Relaxed structures: NaNbTe2

In NaNbTe2, every Na atom was replaced by K or Rb. Each began in the structure of NaNbTe2, and the atoms and the lattice relaxed within its symmetry.

NaNbTe2 (P-6m2), relaxed in PBEsol (VASP):
{"group": "P-6m2", "cell": {"a": 3.731, "c": 8.272}, "sites": [["Na", "1a", 0, 0, 0], ["Nb", "1d", "1/3", "2/3", 0.5], ["Te", "2i", "2/3", "1/3", 0.286]]}

NaNbTe2 (P-6m2), relaxed in SCAN (GPAW):
{"group": "P-6m2", "cell": {"a": 3.772, "c": 8.231}, "sites": [["Na", "1a", 0, 0, 0], ["Nb", "1d", "1/3", "2/3", 0.5], ["Te", "2i", "2/3", "1/3", 0.2861]]}

KNbTe2 (P-6m2), relaxed in PBEsol (VASP):
{"group": "P-6m2", "cell": {"a": 3.803, "c": 8.719}, "sites": [["K", "1a", 0, 0, 0], ["Nb", "1d", "1/3", "2/3", 0.5], ["Te", "2i", "2/3", "1/3", 0.3006]]}

KNbTe2 (P-6m2), relaxed in SCAN (GPAW):
{"group": "P-6m2", "cell": {"a": 3.846, "c": 8.719}, "sites": [["K", "1a", 0, 0, 0], ["Nb", "1d", "1/3", "2/3", 0.5], ["Te", "2i", "2/3", "1/3", 0.3016]]}

RbNbTe2 (P-6m2), relaxed in r2SCAN (VASP):
{"group": "P-6m2", "cell": {"a": 3.901, "c": 9.018}, "sites": [["Nb", "1d", "1/3", "2/3", 0.5], ["Rb", "1a", 0, 0, 0], ["Te", "2i", "2/3", "1/3", 0.3082]]}

RbNbTe2 (P-6m2), relaxed in PBEsol (VASP):
{"group": "P-6m2", "cell": {"a": 3.828, "c": 8.96}, "sites": [["Nb", "1d", "1/3", "2/3", 0.5], ["Rb", "1a", 0, 0, 0], ["Te", "2i", "2/3", "1/3", 0.3071]]}
